Monoclinic NiSnSeS2 from first principles

NiSnSeS2 was modelled from PdSnSe3 (C2/m) by replacing 66.7% of the Se by S in an ordered pattern, then replacing Pd by Ni.

Structure relaxed by r2SCAN+rVV10 in our DFT code. Also run on that structure: the hybrid HSE06 (our DFT code) and LDA (VASP). Relaxed separately: rVV10 (our DFT code).

Computing times, on virtual CPUs of a shared AMD EPYC server
Method | k-points | One run
r2SCAN+rVV10 (our DFT code) | 8×8×3 | 68 s on 2 CPUs
rVV10 (our DFT code) | 8×8×3 | 79 s on 1 CPU
LDA (VASP) | 8×8×3 | not given
r2SCAN (VASP) | 8×8×3 | not given
HSE06 (our DFT code) | 5×5×2 | 96 s on 2 CPUs
PBEsol+DMFT (w2dynamics) | 10×10×4 | not given
One run is the wall time to compute the 10-atom cell from scratch, at fixed geometry with those k-points, plus any analysis of its bands, orbitals and charges, which differs between methods. DMFT's k-points and times are for primitive cells, which can have fewer atoms, and one run covers its bands and all the iterations of its loop.

The properties listed below are for a state with no moment on Ni. The formation energy's elemental references include the S8 molecule.

{"space_group": "C2/m (No. 12)", "abc_angstrom": [14.998, 3.499, 9.637], "angles": [90, 113.4, 90], "sites": [["S", "4i", 0.8695, 0, 0.0094], ["S", "4i", 0.3379, 0, 0.3537], ["Se", "4i", 0.6147, 0, 0.3241], ["Ni", "4i", 0.1264, 0, 0.4921], ["Sn", "4i", 0.4281, 0, 0.1914]]}

Ni has 2 S at 2.22 and 2 Se at 2.34 Å; Sn has 3 S at 2.38 to 2.44 and 1 Se at 2.57 Å.

Property | r2SCAN+rVV10 | HSE06 | rVV10 | LDA
Band gap (eV) | 0.75 | 2.00 | 0.36 | 0.34
Formation energy (eV/atom) | −0.395 | n/a | −0.335 | n/a
Volume per atom (Å³) | 23.21 | n/a | 23.90 | n/a
Bulk modulus (GPa) | n/a | n/a | 30 | n/a
Harmonic-mean electron mass (m_e) | 0.422 | n/a | 0.369 | 0.355
Harmonic-mean hole mass (m_e) | 1.17 | n/a | 1.19 | 1.17

In r2SCAN+rVV10 the gap is indirect; the valence edge is mainly Ni d and S p. Dynamical mean-field theory (PBEsol+DMFT in w2dynamics; U = 8.5 eV and J = 0.93 eV on Ni d; a static U of 3 eV on S p and 3 eV on Se p) describes the paramagnet at 600 K. Such results depend on U and J, and a gap is typically 0.6 eV off. The paramagnet is an insulator, whose states are 82% Ni d just below the gap and 34% just above. It has a gap of about 0.5 eV and no large unscreened d moment.

At 0 K, r2SCAN+rVV10 finds no imaginary vibration at the zone centre.